Computed properties of LaAg2Zn (R-3m)

LaAg2Zn was modelled from SrAg2Zn (R-3m) by replacing Sr by La.

How was it computed?
Our DFT code relaxed the cell in r2SCAN, with our DFT code's soft PAW datasets, plane waves to 500 eV, Gaussian smearing of 0.1 eV. A copy was also relaxed with PBEsol (our DFT code).

Computing times, on virtual CPUs of a shared AMD EPYC server
Method | k-points | One run
r2SCAN (our DFT code) | 10×10×10 | 39 s on 1 CPU
PBEsol (our DFT code) | 10×10×10 | 27 s on 1 CPU
LAK (VASP) | 10×10×10 | not given
HSE06 (our DFT code) | 8×8×8 | 33 s on 6 CPUs
One run is the wall time to compute the 4-atom cell from scratch, at fixed geometry with those k-points, plus any analysis of its bands, orbitals and charges, which differs between methods.

The plasma energy is the unscreened one, from the bands' slopes on the Fermi surface, which was sampled on a fine grid of its own, and not on the k-mesh. It is not the plasmon's energy, which is shifted by transitions between bands. Among metals that have been measured, Drude fits to optical data mostly come within 10% of such values for simple and noble metals. They are up to about 40% lower for transition metals and their compounds, and lower still for strongly correlated ones. The mean over directions is a root mean square, and can be far from the value in any one direction: here the values in the basal plane and along c differ by a factor of up to 1.8. The resistivity is only the part that phonons cause in a perfect, ordered crystal, by the Boltzmann equation with harmonic phonons and no thermal expansion. In tests, half of 74 compounds measured 1.1 to 2 times r2SCAN's value, or 1.2 to 2.1 times PBEsol's, in part from their defects. A quarter measured more, carbides often several times as much, and a few about a third less than was computed. The mean over directions is the inverse of the mean conductivity, and is near a polycrystal's value.

Where are the atoms?
The crystal is trigonal (R-3m). Its primitive cell in extended XYZ format, in Å:
4
Lattice="-2.31 4.001 0 2.31 4.001 0 -2.31 -1.3337 -4.8956" pbc="T T T"
Zn -2.31 1.334 -2.448
La 0 0 0
Ag 0 2.667 -1.799
Ag -2.31 4.001 -3.097

What does the calculation predict?
Method | Formation energy (eV/atom) | Volume per atom (Å³) | Resistivity from phonons at 300 K (mean over directions), in μΩ cm | Drude plasma energy (mean over directions), in eV
r2SCAN | −0.233 | 22.62 | n/a | 5.09
PBEsol | −0.219 | 21.80 | 37.5 | 5.06

It has no band gap in r2SCAN. It has none in HSE06 either. LAK in the program VASP disagrees on the volume per atom, giving 24.38 Å³.

What is known of its stability?
At 0 K, r2SCAN finds an imaginary vibration in a supercell of 256 atoms, which may only come from too few k-points, though PBEsol finds no imaginary vibration in a supercell of 256 atoms.